Relaxed structures: KMg4Sb3

In KMg4Sb3, every Mg atom was replaced by Be, Ca, Zn or Cd. Each began in the structure of KMg4Sb3, and the atoms and the lattice relaxed within its symmetry.

KMg4Sb3 (P4/mmm), relaxed in PBEsol (our DFT code):
{"group": "P4/mmm", "cell": {"a": 4.663, "c": 10.958}, "sites": [["K", "1a", 0, 0, 0], ["Mg", "4i", 0, 0.5, 0.3331], ["Sb", "1b", 0, 0, 0.5], ["Sb", "2h", 0.5, 0.5, 0.1882]]}

KMg4Sb3 (P4/mmm), relaxed in PBEsol+D3(BJ) (Quantum ESPRESSO):
{"group": "P4/mmm", "cell": {"a": 4.569, "c": 10.613}, "sites": [["K", "1a", 0, 0, 0], ["Mg", "4i", 0, 0.5, 0.3298], ["Sb", "1b", 0, 0, 0.5], ["Sb", "2h", 0.5, 0.5, 0.1788]]}

KMg4Sb3 (P4/mmm), relaxed in MS0 (VASP):
{"group": "P4/mmm", "cell": {"a": 4.695, "c": 11.207}, "sites": [["K", "1a", 0, 0, 0], ["Mg", "4i", 0, 0.5, 0.336], ["Sb", "1b", 0, 0, 0.5], ["Sb", "2h", 0.5, 0.5, 0.1959]]}

KMg4Sb3 (P4/mmm), relaxed in r2SCAN+SOC (our DFT code):
{"group": "P4/mmm", "cell": {"a": 4.693, "c": 11.128}, "sites": [["K", "1a", 0, 0, 0], ["Mg", "4i", 0, 0.5, 0.3355], ["Sb", "1b", 0, 0, 0.5], ["Sb", "2h", 0.5, 0.5, 0.1957]]}

KMg4Sb3 (P4/mmm), relaxed in LC-ωPBE (our DFT code):
{"group": "P4/mmm", "cell": {"a": 4.652, "c": 11.084}, "sites": [["K", "1a", 0, 0, 0], ["Mg", "4i", 0, 0.5, 0.3364], ["Sb", "1b", 0, 0, 0.5], ["Sb", "2h", 0.5, 0.5, 0.1989]]}

KMg4Sb3 (P4/mmm), relaxed in LDA (SIESTA):
{"group": "P4/mmm", "cell": {"a": 4.619, "c": 10.775}, "sites": [["K", "1a", 0, 0, 0], ["Mg", "4i", 0, 0.5, 0.331], ["Sb", "1b", 0, 0, 0.5], ["Sb", "2h", 0.5, 0.5, 0.1824]]}

KBe4Sb3 (P4/mmm), unstable to distortion according to a learned potential, relaxed in PBEsol (our DFT code):
{"group": "P4/mmm", "cell": {"a": 4.017, "c": 10.526}, "sites": [["Be", "4i", 0, 0.5, 0.3498], ["K", "1a", 0, 0, 0], ["Sb", "1b", 0, 0, 0.5], ["Sb", "2h", 0.5, 0.5, 0.2158]]}

KBe4Sb3 (P4/mmm), unstable to distortion according to a learned potential, relaxed in MS0 (VASP):
{"group": "P4/mmm", "cell": {"a": 4.055, "c": 10.748}, "sites": [["Be", "4i", 0, 0.5, 0.3524], ["K", "1a", 0, 0, 0], ["Sb", "1b", 0, 0, 0.5], ["Sb", "2h", 0.5, 0.5, 0.2223]]}

KBe4Sb3 (P4/mmm), unstable to distortion according to a learned potential, relaxed in HSE06 (our DFT code):
{"group": "P4/mmm", "cell": {"a": 4.038, "c": 10.697}, "sites": [["Be", "4i", 0, 0.5, 0.3507], ["K", "1a", 0, 0, 0], ["Sb", "1b", 0, 0, 0.5], ["Sb", "2h", 0.5, 0.5, 0.2202]]}

KCa4Sb3 (P4/mmm), unstable to distortion according to a learned potential, relaxed in PBEsol (our DFT code):
{"group": "P4/mmm", "cell": {"a": 5.232, "c": 11.193}, "sites": [["Ca", "4i", 0, 0.5, 0.3288], ["K", "1a", 0, 0, 0], ["Sb", "1b", 0, 0, 0.5], ["Sb", "2h", 0.5, 0.5, 0.1891]]}

KCa4Sb3 (P4/mmm), unstable to distortion according to a learned potential, relaxed in MS0 (VASP):
{"group": "P4/mmm", "cell": {"a": 5.327, "c": 11.474}, "sites": [["Ca", "4i", 0, 0.5, 0.3296], ["K", "1a", 0, 0, 0], ["Sb", "1b", 0, 0, 0.5], ["Sb", "2h", 0.5, 0.5, 0.1943]]}

KCa4Sb3 (P4/mmm), unstable to distortion according to a learned potential, relaxed in HSE06 (our DFT code):
{"group": "P4/mmm", "cell": {"a": 5.306, "c": 11.561}, "sites": [["Ca", "4i", 0, 0.5, 0.3319], ["K", "1a", 0, 0, 0], ["Sb", "1b", 0, 0, 0.5], ["Sb", "2h", 0.5, 0.5, 0.1981]]}

KZn4Sb3 (P4/mmm), relaxed in PBEsol (our DFT code):
{"group": "P4/mmm", "cell": {"a": 4.359, "c": 10.756}, "sites": [["K", "1a", 0, 0, 0], ["Sb", "1b", 0, 0, 0.5], ["Sb", "2h", 0.5, 0.5, 0.1965], ["Zn", "4i", 0, 0.5, 0.3401]]}

KZn4Sb3 (P4/mmm), relaxed in MS0 (VASP):
{"group": "P4/mmm", "cell": {"a": 4.399, "c": 10.78}, "sites": [["K", "1a", 0, 0, 0], ["Sb", "1b", 0, 0, 0.5], ["Sb", "2h", 0.5, 0.5, 0.2005], ["Zn", "4i", 0, 0.5, 0.3407]]}

KZn4Sb3 (P4/mmm), relaxed in HSE06 (our DFT code):
{"group": "P4/mmm", "cell": {"a": 4.415, "c": 11.047}, "sites": [["K", "1a", 0, 0, 0], ["Sb", "1b", 0, 0, 0.5], ["Sb", "2h", 0.5, 0.5, 0.2006], ["Zn", "4i", 0, 0.5, 0.3399]]}

KCd4Sb3 (P4/mmm), relaxed in PBEsol (our DFT code):
{"group": "P4/mmm", "cell": {"a": 4.65, "c": 10.98}, "sites": [["Cd", "4i", 0, 0.5, 0.3297], ["K", "1a", 0, 0, 0], ["Sb", "1b", 0, 0, 0.5], ["Sb", "2h", 0.5, 0.5, 0.1764]]}

KCd4Sb3 (P4/mmm), relaxed in PBEsol+D3(BJ) (Quantum ESPRESSO):
{"group": "P4/mmm", "cell": {"a": 4.564, "c": 10.631}, "sites": [["Cd", "4i", 0, 0.5, 0.3256], ["K", "1a", 0, 0, 0], ["Sb", "1b", 0, 0, 0.5], ["Sb", "2h", 0.5, 0.5, 0.1647]]}

KCd4Sb3 (P4/mmm), relaxed in MS0 (VASP):
{"group": "P4/mmm", "cell": {"a": 4.682, "c": 11.162}, "sites": [["Cd", "4i", 0, 0.5, 0.3325], ["K", "1a", 0, 0, 0], ["Sb", "1b", 0, 0, 0.5], ["Sb", "2h", 0.5, 0.5, 0.184]]}

KCd4Sb3 (P4/mmm), relaxed in r2SCAN+SOC (our DFT code):
{"group": "P4/mmm", "cell": {"a": 4.7, "c": 11.284}, "sites": [["Cd", "4i", 0, 0.5, 0.3321], ["K", "1a", 0, 0, 0], ["Sb", "1b", 0, 0, 0.5], ["Sb", "2h", 0.5, 0.5, 0.1841]]}

KCd4Sb3 (P4/mmm), relaxed in HSE06 (our DFT code):
{"group": "P4/mmm", "cell": {"a": 4.715, "c": 11.32}, "sites": [["Cd", "4i", 0, 0.5, 0.3323], ["K", "1a", 0, 0, 0], ["Sb", "1b", 0, 0, 0.5], ["Sb", "2h", 0.5, 0.5, 0.1855]]}

KCd4Sb3 (P4/mmm), relaxed in LC-ωPBE (our DFT code):
{"group": "P4/mmm", "cell": {"a": 4.608, "c": 11.299}, "sites": [["Cd", "4i", 0, 0.5, 0.334], ["K", "1a", 0, 0, 0], ["Sb", "1b", 0, 0, 0.5], ["Sb", "2h", 0.5, 0.5, 0.1901]]}

KCd4Sb3 (P4/mmm), relaxed in LDA (SIESTA):
{"group": "P4/mmm", "cell": {"a": 4.593, "c": 10.72}, "sites": [["Cd", "4i", 0, 0.5, 0.327], ["K", "1a", 0, 0, 0], ["Sb", "1b", 0, 0, 0.5], ["Sb", "2h", 0.5, 0.5, 0.1687]]}
